Relaxed structures: Ca3Mg7Zn2

One point defect at a time was put into Ca3Mg7Zn2: Mg vacancy (6-fold site); H interstitial. The perfect cell has 36 atoms. Its lattice was held, and the atoms relaxed.

Ca3Mg7Zn2 (C2/m), relaxed in PBEsol:
{"group": "C2/m", "cell": {"a": 10.494, "b": 6.059, "c": 10.017, "beta": 110.44}, "sites": [["Ca", "2a", 0, 0, 0], ["Ca", "4i", 0.1439, 0, 0.4315], ["Mg", "2d", 0, 0.5, 0.5], ["Mg", "4i", 0.0781, 0.5, 0.2309], ["Mg", "8j", 0.1736, 0.2483, 0.7686], ["Zn", "4i", 0.1671, 0.5, 0.9992]]}

Ca3Mg7Zn2 (C2/m), relaxed in r2SCAN:
{"group": "C2/m", "cell": {"a": 10.572, "b": 6.104, "c": 10.075, "beta": 110.47}, "sites": [["Ca", "2a", 0, 0, 0], ["Ca", "4i", 0.1438, 0, 0.4313], ["Mg", "2d", 0, 0.5, 0.5], ["Mg", "4i", 0.0775, 0.5, 0.2299], ["Mg", "8j", 0.1738, 0.2487, 0.7698], ["Zn", "4i", 0.1671, 0.5, 0.9995]]}

A neutral Mg vacancy (6-fold site) in Ca3Mg7Zn2 (C2/m), 36-atom cell, relaxed in PBEsol:
{"group": "C2/m", "cell": {"a": 10.494, "b": 18.176, "c": 10.017, "beta": 110.44}, "sites": [["Ca", "2a", 0, 0, 0], ["Ca", "4g", 0, 0.3334, 0], ["Ca", "4i", 0.1422, 0, 0.431], ["Ca", "8j", 0.1442, 0.3325, 0.4301], ["Mg", "4h", 0, 0.1665, 0.5], ["Mg", "4i", 0.0778, 0.5, 0.235], ["Mg", "8j", 0.0795, 0.1658, 0.2327], ["Mg", "8j", 0.1722, 0.4169, 0.7666], ["Mg", "8j", 0.1722, 0.2514, 0.7689], ["Mg", "8j", 0.1752, 0.0829, 0.768], ["Zn", "4i", 0.1638, 0.5, 0.9985], ["Zn", "8j", 0.1656, 0.1657, 0.9986]]}

A neutral Mg vacancy (6-fold site) in Ca3Mg7Zn2 (C2/m), 36-atom cell, relaxed in r2SCAN:
{"group": "C2/m", "cell": {"a": 10.572, "b": 18.311, "c": 10.075, "beta": 110.47}, "sites": [["Ca", "2a", 0, 0, 0], ["Ca", "4g", 0, 0.3333, 0], ["Ca", "4i", 0.1421, 0, 0.4307], ["Ca", "8j", 0.1439, 0.3328, 0.4298], ["Mg", "4h", 0, 0.1663, 0.5], ["Mg", "4i", 0.0767, 0.5, 0.2323], ["Mg", "8j", 0.0798, 0.1659, 0.2334], ["Mg", "8j", 0.172, 0.2515, 0.7692], ["Mg", "8j", 0.1741, 0.4168, 0.7713], ["Mg", "8j", 0.1755, 0.0832, 0.7701], ["Zn", "4i", 0.1633, 0.5, 0.9995], ["Zn", "8j", 0.1627, 0.1673, 0.9983]]}

A neutral H interstitial in Ca3Mg7Zn2 (C2/m), 36-atom cell, relaxed in PBEsol:
37
Lattice="3.0294 1.749 9.386 -9.0881 -5.247 0 0 -10.4941 0" pbc="T T T"
Zn -8.769 -12.44 0.019
Ca -6.045 -10.506 0.004
Zn -6.368 -7.193 0.011
Ca -3.038 -5.291 0.037
H -3.012 -4.034 1.932
Mg -1.522 -7.877 2.044
Mg 0.064 -5.276 2.046
Mg -4.533 -2.656 1.998
Mg -1.521 -2.644 2.002
Mg -4.548 -7.878 2.059
Mg -6.125 -5.28 2.058
Mg -7.546 -13.167 2.354
Mg -3.038 -10.471 2.354
Mg -7.61 -7.923 2.362
Ca -3.027 -5.199 3.899
Ca -6.053 -10.511 4.076
Ca -0.024 -0.041 4.078
Mg -6.07 -6.999 4.701
Mg -0.039 -6.929 4.686
Mg -2.991 -1.804 4.713
Ca -3.03 -8.711 5.312
Ca -6.054 -3.514 5.33
Ca 0 -3.506 5.436
Mg -4.562 -11.35 7.049
Mg -0.003 -8.763 7.028
Mg -4.511 -6.105 7.034
Mg -1.519 -6.117 7.334
Mg 1.524 -6.119 7.345
Mg -3.028 -3.509 7.338
Mg -6.053 -8.749 7.356
Mg -1.506 -0.876 7.381
Mg 1.513 -0.875 7.381
Zn -3.354 -12.103 9.38
Zn 0.002 -10.048 9.383
Zn -0.01 -7.321 9.377
Zn -5.727 -6.834 9.381
Ca 3.017 1.739 9.384

A neutral H interstitial in Ca3Mg7Zn2 (C2/m), 36-atom cell, relaxed in r2SCAN:
37
Lattice="3.0519 1.762 9.4383 -9.1556 -5.286 0 0 -10.572 0" pbc="T T T"
Zn -8.848 -12.519 0.018
Ca -6.09 -10.584 0.003
Zn -8.837 -8.662 0
Zn -6.402 -7.235 0.006
Ca -3.06 -5.338 0.044
H -3.035 -4.036 1.938
Mg -4.558 -2.684 2.002
Mg -1.542 -2.673 2.013
Mg -4.583 -7.938 2.071
Mg -1.53 -7.937 2.055
Mg -6.183 -5.326 2.072
Mg 0.079 -5.323 2.067
Mg -7.604 -13.267 2.342
Mg -3.059 -10.554 2.347
Mg -7.661 -7.981 2.353
Ca -3.049 -5.231 3.919
Ca -6.094 -10.591 4.1
Ca -0.026 -0.041 4.103
Mg -6.117 -7.05 4.727
Mg -0.029 -6.995 4.71
Mg -3.021 -1.797 4.745
Ca -3.053 -8.774 5.342
Ca -6.1 -3.54 5.362
Ca -0.001 -3.534 5.462
Mg -4.594 -11.437 7.115
Mg -0.004 -8.82 7.086
Mg -4.551 -6.156 7.095
Mg -6.099 -8.813 7.395
Mg -1.529 -6.164 7.37
Mg 1.533 -6.165 7.389
Mg -3.051 -3.535 7.369
Mg -1.518 -0.88 7.427
Mg 1.524 -0.881 7.425
Zn -3.364 -12.21 9.434
Zn 0.004 -10.12 9.431
Zn -0.012 -7.363 9.432
Ca 3.039 1.751 9.435
